Relaxed structures: W2Mo2SeTe7

Biaxial strain was applied to W2Mo2SeTe7 in the (100) plane. Positive strain is tensile. Indices refer to the conventional cell of the ordered crystal (Cm). The atoms and the rest of the lattice relaxed, so that the only stress is the imposed one.

W2Mo2SeTe7 (Cm), relaxed in rev-vdW-DF2 (VASP):
{"group": "Cm", "cell": {"a": 28.656, "b": 3.505, "c": 6.072, "beta": 102.23}, "sites": [["Mo", "2a", 0.123, 0.5, 0.2837], ["Mo", "2a", 0.3755, 0, 0.7074], ["Se", "2a", 0.0653, 0.5, 0.8981], ["Te", "2a", 0.0581, 0, 0.3913], ["Te", "2a", 0.1874, 0, 0.5216], ["Te", "2a", 0.1894, 0.5, 0.0222], ["Te", "2a", 0.3101, 0.5, 0.4773], ["Te", "2a", 0.3106, 0, 0.9768], ["Te", "2a", 0.4409, 0, 0.1057], ["Te", "2a", 0.4413, 0.5, 0.6097], ["W", "2a", 0.1227, 0, 0.7954], ["W", "2a", 0.3758, 0.5, 0.2109]]}

W2Mo2SeTe7 (Cm), -1% biaxial strain in the (100) plane, relaxed in r2SCAN+rVV10 (VASP):
{"group": "Cm", "cell": {"a": 29.054, "b": 3.478, "c": 6.028, "beta": 101.96}, "sites": [["Mo", "2a", 0.1243, 0.5, 0.9563], ["Mo", "2a", 0.3772, 0, 0.0382], ["Se", "2a", 0.4335, 0, 0.7658], ["Te", "2a", 0.0598, 0, 0.7282], ["Te", "2a", 0.0602, 0.5, 0.2256], ["Te", "2a", 0.1882, 0.5, 0.3545], ["Te", "2a", 0.1886, 0, 0.8557], ["Te", "2a", 0.3119, 0, 0.6445], ["Te", "2a", 0.3139, 0.5, 0.1481], ["Te", "2a", 0.441, 0.5, 0.2743], ["W", "2a", 0.1241, 0, 0.4593], ["W", "2a", 0.3774, 0.5, 0.5494]]}

W2Mo2SeTe7 (Cm), -1% biaxial strain in the (100) plane, relaxed in rev-vdW-DF2 (VASP):
{"group": "Cm", "cell": {"a": 28.783, "b": 3.47, "c": 6.011, "beta": 102.05}, "sites": [["Mo", "2a", 0.123, 0.5, 0.9619], ["Mo", "2a", 0.3755, 0, 0.0437], ["Se", "2a", 0.0652, 0.5, 0.2323], ["Te", "2a", 0.0579, 0, 0.7248], ["Te", "2a", 0.1876, 0, 0.8535], ["Te", "2a", 0.1896, 0.5, 0.3567], ["Te", "2a", 0.31, 0.5, 0.1427], ["Te", "2a", 0.3104, 0, 0.6443], ["Te", "2a", 0.441, 0, 0.7762], ["Te", "2a", 0.4414, 0.5, 0.2729], ["W", "2a", 0.1227, 0, 0.4504], ["W", "2a", 0.3758, 0.5, 0.5407]]}

W2Mo2SeTe7 (Cm), +1% biaxial strain in the (100) plane, relaxed in r2SCAN+rVV10 (VASP):
{"group": "Cm", "cell": {"a": 28.791, "b": 3.549, "c": 6.15, "beta": 102.32}, "sites": [["Mo", "2a", 0.1228, 0.5, 0.9625], ["Mo", "2a", 0.3757, 0, 0.0436], ["Se", "2a", 0.0666, 0.5, 0.2346], ["Te", "2a", 0.0593, 0, 0.7257], ["Te", "2a", 0.1858, 0, 0.8512], ["Te", "2a", 0.188, 0.5, 0.3557], ["Te", "2a", 0.3117, 0.5, 0.1449], ["Te", "2a", 0.3122, 0, 0.6455], ["Te", "2a", 0.4395, 0, 0.7739], ["Te", "2a", 0.4399, 0.5, 0.2718], ["W", "2a", 0.1226, 0, 0.4498], ["W", "2a", 0.3759, 0.5, 0.5408]]}

W2Mo2SeTe7 (Cm), +1% biaxial strain in the (100) plane, relaxed in rev-vdW-DF2 (VASP):
{"group": "Cm", "cell": {"a": 28.528, "b": 3.54, "c": 6.133, "beta": 102.41}, "sites": [["Mo", "2a", 0.123, 0.5, 0.2833], ["Mo", "2a", 0.3755, 0, 0.7074], ["Se", "2a", 0.0654, 0.5, 0.898], ["Te", "2a", 0.0582, 0, 0.3916], ["Te", "2a", 0.1872, 0, 0.5215], ["Te", "2a", 0.1893, 0.5, 0.0219], ["Te", "2a", 0.3103, 0.5, 0.4774], ["Te", "2a", 0.3107, 0, 0.9771], ["Te", "2a", 0.4407, 0, 0.1057], ["Te", "2a", 0.4411, 0.5, 0.6095], ["W", "2a", 0.1226, 0, 0.7956], ["W", "2a", 0.3759, 0.5, 0.2109]]}

W2Mo2SeTe7 (Cm), +2% biaxial strain in the (100) plane, relaxed in r2SCAN+rVV10 (VASP):
{"group": "Cm", "cell": {"a": 28.659, "b": 3.584, "c": 6.21, "beta": 102.5}, "sites": [["Mo", "2a", 0.1229, 0.5, 0.9626], ["Mo", "2a", 0.3757, 0, 0.0438], ["Se", "2a", 0.0667, 0.5, 0.2345], ["Te", "2a", 0.0595, 0, 0.7254], ["Te", "2a", 0.1856, 0, 0.8505], ["Te", "2a", 0.1879, 0.5, 0.3556], ["Te", "2a", 0.3119, 0.5, 0.1454], ["Te", "2a", 0.3122, 0, 0.6458], ["Te", "2a", 0.4394, 0, 0.774], ["Te", "2a", 0.4398, 0.5, 0.2721], ["W", "2a", 0.1226, 0, 0.4492], ["W", "2a", 0.3759, 0.5, 0.5412]]}

W2Mo2SeTe7 (Cm), +2% biaxial strain in the (100) plane, relaxed in rev-vdW-DF2 (VASP):
{"group": "Cm", "cell": {"a": 28.407, "b": 3.575, "c": 6.193, "beta": 102.59}, "sites": [["Mo", "2a", 0.123, 0.5, 0.2831], ["Mo", "2a", 0.3755, 0, 0.7074], ["Se", "2a", 0.0655, 0.5, 0.8981], ["Te", "2a", 0.0584, 0, 0.3919], ["Te", "2a", 0.187, 0, 0.5216], ["Te", "2a", 0.1892, 0.5, 0.0217], ["Te", "2a", 0.3105, 0.5, 0.4774], ["Te", "2a", 0.3109, 0, 0.9773], ["Te", "2a", 0.4406, 0, 0.1056], ["Te", "2a", 0.441, 0.5, 0.6091], ["W", "2a", 0.1226, 0, 0.796], ["W", "2a", 0.3759, 0.5, 0.2108]]}

W2Mo2SeTe7 (Cm), +2% biaxial strain in the (100) plane, other dimensions held, relaxed in r2SCAN+rVV10 (VASP):
{"group": "Cm", "cell": {"a": 28.945, "b": 3.584, "c": 6.21, "beta": 102.37}, "sites": [["Mo", "2a", 0.1229, 0.5, 0.9626], ["Mo", "2a", 0.3756, 0, 0.0437], ["Se", "2a", 0.0673, 0.5, 0.2353], ["Te", "2a", 0.06, 0, 0.726], ["Te", "2a", 0.185, 0, 0.8501], ["Te", "2a", 0.1873, 0.5, 0.355], ["Te", "2a", 0.3124, 0.5, 0.146], ["Te", "2a", 0.3129, 0, 0.6463], ["Te", "2a", 0.4388, 0, 0.7732], ["Te", "2a", 0.4391, 0.5, 0.2714], ["W", "2a", 0.1227, 0, 0.4495], ["W", "2a", 0.3759, 0.5, 0.5411]]}

W2Mo2SeTe7 (Cm), +2% biaxial strain in the (100) plane, other dimensions held, relaxed in rev-vdW-DF2 (VASP):
{"group": "Cm", "cell": {"a": 28.68, "b": 3.575, "c": 6.193, "beta": 102.47}, "sites": [["Mo", "2a", 0.123, 0.5, 0.2831], ["Mo", "2a", 0.3755, 0, 0.7076], ["Se", "2a", 0.0661, 0.5, 0.8986], ["Te", "2a", 0.0589, 0, 0.3925], ["Te", "2a", 0.1864, 0, 0.5209], ["Te", "2a", 0.1887, 0.5, 0.0211], ["Te", "2a", 0.3111, 0.5, 0.478], ["Te", "2a", 0.3114, 0, 0.9779], ["Te", "2a", 0.44, 0, 0.1052], ["Te", "2a", 0.4403, 0.5, 0.6085], ["W", "2a", 0.1227, 0, 0.7959], ["W", "2a", 0.3758, 0.5, 0.2107]]}
